Relaxed structures: In

In pure In, every In atom was replaced by Al or Ga. Each began in the structure of In, and the atoms and the lattice relaxed within its symmetry.

Ga (Fm-3m), unstable to distortion according to a learned potential, relaxed in PBE (VASP):
{"group": "Fm-3m", "cell": {"a": 4.223}, "sites": [["Ga", "4a", 0, 0, 0]]}
